Computed properties of Ti2ZrS3Se3 (R3)

This crystal was modelled from Hf2ZrS3Se3 (R3; itself made from HfSSe by substitution) by replacing Hf by Ti.

The geometry is from HSE06+D3 (VASP, 450 eV cutoff) under symmetry constraints. Single-point runs followed with the hybrid HSE12 (VASP). Values from r2SCAN+D3(BJ) (VASP) and rev-vdW-DF2 (VASP) follow a separate relaxation.

Computing times, on virtual CPUs of a shared Intel Xeon server
Method | k-points | One run
HSE06+D3 (VASP) | 3×3×3 | 6 min on 12 CPUs
rev-vdW-DF2 (VASP) | 6×6×6 | 2.4 min on 6 CPUs
r2SCAN+D3(BJ) (VASP) | 6×6×6 | 3.6 min on 2 CPUs
HSE12 (VASP) | 3×3×3 | 5.4 min on 12 CPUs
One run is the wall time to compute the 9-atom cell from scratch, at fixed geometry with those k-points, plus any analysis of its bands, orbitals and charges, which differs between methods. Semilocal runs correct the energies, forces and stresses of HSE06+D3 (VASP) for a coarse k-mesh, and a single run's time leaves them out.

The formation energy's elemental references include the S8 molecule. HSE06+D3 (VASP): In tests on layered crystals, this functional mostly had a layer's own lattice within 1%, but put the layers 2 to 3% too far apart. HSE12 is a refit of the screened hybrid HSE06, with more exact exchange. The HSE06+D3 k-mesh is coarse, which can put its gap about 0.05 eV off. The density of states is a broadened average over interpolated bands, and can be 20% or more from the value at the Fermi level itself.

data_Ti2ZrS3Se3
_symmetry_space_group_name_H-M 'R3'
_symmetry_Int_Tables_number 146
_cell_length_a 6.146
_cell_length_b 6.146
_cell_length_c 18.166
_cell_angle_alpha 90
_cell_angle_beta 90
_cell_angle_gamma 120
loop_
_atom_site_label
_atom_site_fract_x
_atom_site_fract_y
_atom_site_fract_z
S1 0.3335 0.3156 0.2548
Se1 0.0107 0.3335 0.083
Zr1 0 0 0.6595
Ti1 0 0 0.3301
Ti2 0 0 0.997

Method | Band gap (eV) | Formation energy (eV/atom) | Volume per atom (Å³) | Density of states within 0.4 eV of E_F (states/eV per atom)
HSE06+D3 | 0.58 | n/a | 22.01 | n/a
r2SCAN+D3(BJ) | 0.19 | −1.522 | 21.67 | n/a
HSE12 | 0.83 | n/a | n/a | n/a
rev-vdW-DF2 | 0.00 | −1.376 | 21.36 | 0.29

In HSE06+D3 the valence edge is mainly Se p and S p.